IrCu4Ag4 (I4/mmm)

This crystal was built from RhCu8 (I4/mmm) by replacing 50% of the Cu by Ag in an ordered pattern, then replacing Rh by Ir.

r2SCAN: meta-GGA DFT (our DFT code), gave the structure
HSE06: hybrid DFT (our DFT code), relaxed for itself
PBEsol: plane-wave DFT (our DFT code), relaxed for itself
PET-OMat-S: machine-learned potential, relaxed for itself

Computing times, on virtual CPUs of a shared AMD EPYC server
Method | k-points | One run
r2SCAN (our DFT code) | 8×8×8 | 79 s on 1 CPU
r2SCAN (VASP) | 8×8×8 | not given
PBEsol (our DFT code) | 8×8×8 | 52 s on 1 CPU
r2SCAN+rVV10 (our DFT code) | 8×8×8 | 45 s on 1 CPU
HISS (our DFT code) | 8×8×8 | 72 s on 12 CPUs
HSE06 (our DFT code) | 8×8×8 | 39 s on 16 CPUs
PET-OMat-S | n/a | under 1 s on 1 CPU
One run is the wall time to compute the 9-atom cell from scratch, at fixed geometry with those k-points, plus any analysis of its bands, orbitals and charges, which differs between methods.

HSE06 tends to make a metal's bands too wide and its moments too large, so a GGA is often nearer to measurement. The density of states is a broadened average over interpolated bands, and can be 20% or more from the value at the Fermi level itself.

Formation energy (eV/atom): r2SCAN gives 0.228, HSE06 gives 0.213, PBEsol gives 0.218, PET-OMat-S gives 0.207
Volume per atom (Å³): r2SCAN gives 14.37, HSE06 gives 14.74, PBEsol gives 14.05, PET-OMat-S gives 14.80
Bulk modulus (GPa): PBEsol gives 159, PET-OMat-S gives 129
Density of states at E_F (states/eV per atom): r2SCAN gives 0.37, HSE06 gives 0.26, PBEsol gives 0.41
Shear modulus (GPa): PBEsol gives 46, PET-OMat-S gives 37
Debye temperature from elasticity (K): PBEsol gives 279, PET-OMat-S gives 252
Highest phonon at Γ (cm⁻¹): PBEsol gives 220, PET-OMat-S gives 202

It has no band gap in r2SCAN. It has none in HISS or HSE06 either.

At 0 K, PBEsol finds no imaginary vibration at the zone centre. In r2SCAN it is unstable against its elements.

{"space_group": "I4/mmm (No. 139)", "abc_angstrom": [7.987, 7.987, 4.053], "angles": [90, 90, 90], "sites": [["Ag", "8h", 0.3299, 0.3299, 0], ["Cu", "8i", 0, 0.3416, 0], ["Ir", "2a", 0, 0, 0]]}